Crystal record: Y3AgIr2 (P-3m1)

This crystal was derived from YIr (Pm-3m) by replacing 33.3% of the Ir by Ag in an ordered pattern.

Method
Structure relaxed by PBEsol in the program VASP. Relaxed separately: the machine-learned potential PET-OMAD-S.

Computing times, on virtual CPUs of a shared Intel Xeon server
Method | k-points | One run
PBEsol (VASP) | 9×9×6 | 2.6 min on 1 CPU
revTPSS (VASP) | 9×9×6 | 4.3 min on 2 CPUs
PET-OMAD-S | n/a | under 1 s on 1 CPU
One run is the wall time to compute the 6-atom cell from scratch, at fixed geometry with those k-points, plus any analysis of its bands, orbitals and charges, which differs between methods.

The thermal expansion is from quasi-harmonic theory to first order, for the perfect crystal. Against 85 measured crystals, PBEsol's mean coefficient was typically 8% off in insulators and 12% in metals, mostly too low, and one time in ten a quarter off or more. The phonons were computed in supercells, with k-meshes of their own and a smearing of 0.3 eV. The learned potential's expansion is only a rough guide: typically 10% off PBEsol's, and at times a third or more. A metal's electrons add a small part, which the learned potential leaves out. The heat capacity is that of harmonic phonons and any free electrons at the static lattice, with the work of expansion. Against 97 measured crystals, PBEsol's heat capacity was typically 1.5% off, and one time in ten 5% or more.

Structure
The crystal is trigonal (P-3m1). Its primitive cell in extended XYZ format, in Å:
6
Lattice="3.429 0 3.429 0 3.429 3.429 -3.4534 -3.4534 3.4534" pbc="T T T"
Y -1.694 -1.694 5.123
Y 1.67 1.67 5.188
Y -1.727 -1.727 1.727
Ag 0 0 0
Ir 0.016 0.016 3.413
Ir -0.04 -0.04 6.898

Stability
At 0 K, PBEsol finds no imaginary vibration at the zone centre. Its PBEsol energy of mixing from YIr and YAg in the Pm-3m structure is −46 meV/atom.

Properties
Formation energy (eV/atom): PBEsol gives −0.672, PET-OMAD-S gives −0.654
Volume per atom (Å³): PBEsol gives 20.30, PET-OMAD-S gives 20.30
Mean linear thermal expansion coefficient at 300 K (10⁻⁶/K): PBEsol gives 10.1, PET-OMAD-S gives 10.6
Heat capacity at constant pressure at 300 K (J/(K·mol of atoms)): PBEsol gives 24.9, PET-OMAD-S gives 24.6

It has no band gap in PBEsol.